Tetragonal Ag3Cl2F from first principles

Ag3Cl2F was built from AgF (Fm-3m) by replacing 66.7% of the F by Cl in an ordered pattern. Its cell repeats the parent's along one axis only, so it is a superlattice, whose gap and energy can be far from those of a well-mixed alloy.

Method
PBEsol: plane-wave DFT (VASP), gave the structure
PET-MAD-S 1.6: machine-learned potential, relaxed for itself
LDA: all-electron DFT (FLEUR), at the PBEsol geometry

Computing times, on virtual CPUs of a shared server
Method | k-points | One run
PBEsol (VASP) | 11×11×11 | not given
LDA (FLEUR) | 11×11×11 | 6.7 min on 4 CPUs
PET-MAD-S 1.6 | n/a | under 1 s on 1 CPU
One run is the wall time to compute the 6-atom cell from scratch, at fixed geometry with those k-points, plus any analysis of its bands, orbitals and charges, which differs between methods.

Properties
Property | Method and value
Band gap (eV) | PBEsol gives 0.47, LDA gives 0.36
Formation energy (eV/atom) | PBEsol gives −0.569, PET-MAD-S 1.6 gives −0.806
Volume per atom (Å³) | PBEsol gives 18.36, PET-MAD-S 1.6 gives 19.39
Harmonic-mean electron mass (m_e) | PBEsol gives 0.310
Harmonic-mean hole mass (m_e) | PBEsol gives 0.71

In PBEsol the gap is indirect; the valence edge is mainly Ag d and Cl p; the conduction edge is mainly Ag s and Cl s. Local-orbital PBE in the program SIESTA disagrees on the band gap, giving 0.75 eV.

Stability
At 0 K, PBEsol finds almost no stiffness against one strain.

Structure
{"space_group": "I4/mmm (No. 139)", "abc_angstrom": [3.787, 3.787, 15.356], "angles": [90, 90, 90], "sites": [["Cl", "4e", 0, 0, 0.3372], ["F", "2a", 0, 0, 0], ["Ag", "4e", 0, 0, 0.1531], ["Ag", "2b", 0, 0, 0.5]]}